Relaxed structures: PbTi2SnO6

In PbTi2SnO6, every Ti atom was replaced by Sc, Fe or Ru. Each began in the structure of PbTi2SnO6, and the atoms and the lattice relaxed within its symmetry.

PbSc2SnO6 (P4/mmm), held on the lattice of PbTi2SnO6, relaxed in PBEsol:
{"group": "P4/mmm", "cell": {"a": 3.91, "c": 7.818}, "sites": [["O", "1c", 0.5, 0.5, 0], ["O", "1d", 0.5, 0.5, 0.5], ["O", "4i", 0, 0.5, 0.2937], ["Pb", "1a", 0, 0, 0], ["Sc", "2h", 0.5, 0.5, 0.2528], ["Sn", "1b", 0, 0, 0.5]]}
